Crystal record: Nb3Al5 (Fmm2)

This crystal was modelled from Ti3Al5 (Fmm2; itself made from Al by substitution) by replacing Ti by Nb.

The geometry is from r2SCAN (our DFT code, 500 eV cutoff) under symmetry constraints. Values from the hybrid HSE06 (our DFT code) and PBEsol (our DFT code) follow a separate relaxation.

Computing times, on virtual CPUs of a shared AMD EPYC server
Method | k-points | One run
r2SCAN (our DFT code) | 8×8×8 | 78 s on 1 CPU
PBEsol (our DFT code) | 8×8×8 | 44 s on 1 CPU
SCAN (VASP) | 8×8×8 | not given
HSE06 (our DFT code) | 7×7×7 | 72 s on 4 CPUs
HSEsol (our DFT code) | 7×7×7 | 92 s on 4 CPUs
One run is the wall time to compute the 8-atom cell from scratch, at fixed geometry with those k-points, plus any analysis of its bands, orbitals and charges, which differs between methods.

The resistivity is only the part that phonons cause in a perfect, ordered crystal, by the Boltzmann equation with harmonic phonons and no thermal expansion. In tests, half of 74 compounds measured 1.1 to 2 times r2SCAN's value, or 1.2 to 2.1 times PBEsol's, in part from their defects. A quarter measured more, carbides often several times as much, and a few about a third less than was computed. With a mean free path under about 3 nm a real metal's resistivity begins to saturate. That is left out, and may be why PBEsol puts titanium's and vanadium's about 25% high. Vanadium's is 60% high in r2SCAN, which makes its coupling too strong. The mean over directions is the inverse of the mean conductivity, and is near a polycrystal's value. HSE06 tends to make a metal's bands too wide and its moments too large, so a GGA is often nearer to measurement.

Orthorhombic, Fmm2 (No. 42), with a = 6.056 Å, b = 7.343 Å, c = 11.987 Å
Al 4a (0, 0, 0.9980), 4a (0, 0, 0.2457), 4a (0, 0, 0.5093), 8b (1/4, 1/4, 0.1220)
Nb 4a (0, 0, 0.7529), 8b (1/4, 1/4, 0.3750)

At 0 K, r2SCAN finds no imaginary vibration in a supercell of 216 atoms.

Property | Method and value
Formation energy (eV/atom) | r2SCAN gives −0.198, HSE06 gives −0.216, PBEsol gives −0.164
Volume per atom (Å³) | r2SCAN gives 16.66, HSE06 gives 16.67, PBEsol gives 16.47
Resistivity from phonons at 300 K (mean over directions), in μΩ cm | PBEsol gives 124
Bulk modulus (GPa) | PBEsol gives 129

It has no band gap in r2SCAN, and the states at the Fermi level are mainly Nb d and Al p. It has none in HSE06 or HSEsol either.